Relaxed structures: Hf6GeAs2

One point defect at a time was put into Hf6GeAs2: As vacancy; Ge-on-As antisite; O interstitial. The perfect cell has 27 atoms. Its lattice was held, and the atoms relaxed.

Hf6GeAs2 (P31m), relaxed in r2SCAN:
{"group": "P31m", "cell": {"a": 7.224, "c": 3.815}, "sites": [["As", "2b", "1/3", "2/3", 0.4999], ["Ge", "1a", 0, 0, 0.0003], ["Hf", "3c", 0, 0.2537, 0.5003], ["Hf", "3c", 0, 0.5925, 0.9996]]}

Hf6GeAs2 (P31m), relaxed in PBEsol:
{"group": "P31m", "cell": {"a": 7.183, "c": 3.776}, "sites": [["As", "2b", "1/3", "2/3", 0.5], ["Ge", "1a", 0, 0, 0.9997], ["Hf", "3c", 0, 0.2548, 0.4997], ["Hf", "3c", 0, 0.592, 0.0004]]}

A neutral As vacancy in Hf6GeAs2 (P31m), 27-atom cell, relaxed in r2SCAN:
{"group": "R3", "cell": {"a": 12.513, "c": 11.446}, "sites": [["As", "3a", 0, 0, 0.5024], ["As", "3a", 0, 0, 0.833], ["As", "9b", 0.0001, 0.3358, 0.4995], ["Ge", "9b", 0.003, 0.6636, 0.6665], ["Hf", "9b", 0.0624, 0.2021, 0.9919], ["Hf", "9b", 0.0631, 0.2007, 0.3403], ["Hf", "9b", 0.0638, 0.2003, 0.6679], ["Hf", "9b", 0.1675, 0.7497, 0.4971], ["Hf", "9b", 0.1684, 0.7528, 0.1694], ["Hf", "9b", 0.1817, 0.7418, 0.8334]]}

A neutral As vacancy in Hf6GeAs2 (P31m), 27-atom cell, relaxed in PBEsol:
{"group": "R3", "cell": {"a": 12.442, "c": 11.327}, "sites": [["As", "3a", 0, 0, 0.1693], ["As", "3a", 0, 0, 0.4995], ["As", "9b", 0.0033, 0.3341, 0.4994], ["Ge", "9b", 0.0033, 0.6633, 0.3331], ["Hf", "9b", 0.0624, 0.2024, 0.658], ["Hf", "9b", 0.0628, 0.2008, 0.0077], ["Hf", "9b", 0.0639, 0.2005, 0.3345], ["Hf", "9b", 0.1683, 0.7502, 0.1634], ["Hf", "9b", 0.1691, 0.7531, 0.8364], ["Hf", "9b", 0.1833, 0.7407, 0.5]]}

A neutral Ge-on-As antisite in Hf6GeAs2 (P31m), 27-atom cell, relaxed in r2SCAN:
{"group": "R3", "cell": {"a": 12.513, "c": 11.446}, "sites": [["As", "3a", 0, 0, 0.5001], ["As", "3a", 0, 0, 0.8332], ["As", "9b", 0, 0.3332, 0.5], ["Ge", "3a", 0, 0, 0.1666], ["Ge", "9b", 0.0001, 0.6667, 0.0001], ["Hf", "9b", 0.0619, 0.1971, 0.6666], ["Hf", "9b", 0.0621, 0.1977, 0.0003], ["Hf", "9b", 0.0622, 0.1978, 0.3328], ["Hf", "9b", 0.1691, 0.7509, 0.1667], ["Hf", "9b", 0.1691, 0.7512, 0.5002], ["Hf", "9b", 0.1693, 0.7511, 0.8334]]}

A neutral Ge-on-As antisite in Hf6GeAs2 (P31m), 27-atom cell, relaxed in PBEsol:
{"group": "R3", "cell": {"a": 12.442, "c": 11.327}, "sites": [["As", "3a", 0, 0, 0.1667], ["As", "3a", 0, 0, 0.5], ["As", "9b", 0.0002, 0.3334, 0.8333], ["Ge", "3a", 0, 0, 0.8333], ["Ge", "9b", 0, 0.6666, 0.6668], ["Hf", "9b", 0.0615, 0.1969, 0.3332], ["Hf", "9b", 0.0618, 0.1978, 0.6667], ["Hf", "9b", 0.0619, 0.1979, 0.9997], ["Hf", "9b", 0.1699, 0.7513, 0.8334], ["Hf", "9b", 0.17, 0.7516, 0.1669], ["Hf", "9b", 0.17, 0.7513, 0.5001]]}

A neutral O interstitial in Hf6GeAs2 (P31m), 27-atom cell, relaxed in r2SCAN:
28
Lattice="3.6121 6.2564 -3.8153 3.6121 -6.2564 -3.8153 -7.2243 0 -3.8153" pbc="T T T"
Hf -1.468 -2.539 -7.62
Ge 0.026 0.022 -7.625
Hf 2.964 0.028 -7.624
Hf -1.479 2.561 -7.636
As -0.014 -4.318 -5.906
Hf 0.941 1.653 -5.777
Hf -2.672 -4.652 -5.711
As -3.667 -2.075 -5.742
As 3.576 -2.058 -5.707
Hf 0.862 -1.593 -5.672
Hf -1.813 -0.015 -5.722
Hf 5.433 -0.014 -5.74
As -3.585 2.078 -5.714
As -0.04 4.2 -5.712
Hf -2.715 4.661 -5.71
As 3.601 1.95 -5.554
Hf 2.255 -3.746 -3.813
O 0.511 -2.56 -3.831
Hf -1.575 -2.461 -3.828
Ge -7.153 -0.008 -3.817
Hf -4.282 -0.025 -3.849
Hf 2.973 0.04 -3.777
Ge 0.003 0.217 -3.824
Hf -1.472 2.594 -3.797
Hf 2.141 3.719 -3.812
Hf 0.85 -1.613 -1.974
Hf -1.793 -0.009 -1.896
Hf 0.947 1.623 -1.869

A neutral O interstitial in Hf6GeAs2 (P31m), 27-atom cell, relaxed in PBEsol:
28
Lattice="3.5917 6.221 -3.7758 3.5917 -6.221 -3.7758 -7.1834 0 -3.7758" pbc="T T T"
Hf -1.471 2.55 -7.555
Hf -1.459 -2.528 -7.542
Ge 0.024 0.025 -7.545
Hf 2.951 0.03 -7.545
As -0.007 -4.282 -5.845
Hf -2.648 -4.619 -5.651
As -3.646 -2.067 -5.683
As 3.559 -2.048 -5.65
Hf -1.812 -0.018 -5.664
Hf 5.392 -0.014 -5.681
Hf 0.942 1.652 -5.717
As -3.561 2.068 -5.654
Hf 0.865 -1.588 -5.613
As -0.039 4.179 -5.649
Hf -2.695 4.63 -5.65
As 3.586 1.947 -5.496
Hf 2.238 -3.723 -3.775
O 0.489 -2.564 -3.791
Hf -1.58 -2.449 -3.789
Ge -7.112 -0.004 -3.777
Hf -4.254 -0.024 -3.811
Ge 0.005 0.208 -3.785
Hf -1.462 2.58 -3.759
Hf 2.13 3.692 -3.771
Hf 2.955 0.034 -3.737
Hf 0.851 -1.608 -1.953
Hf -1.792 -0.009 -1.874
Hf 0.947 1.622 -1.851
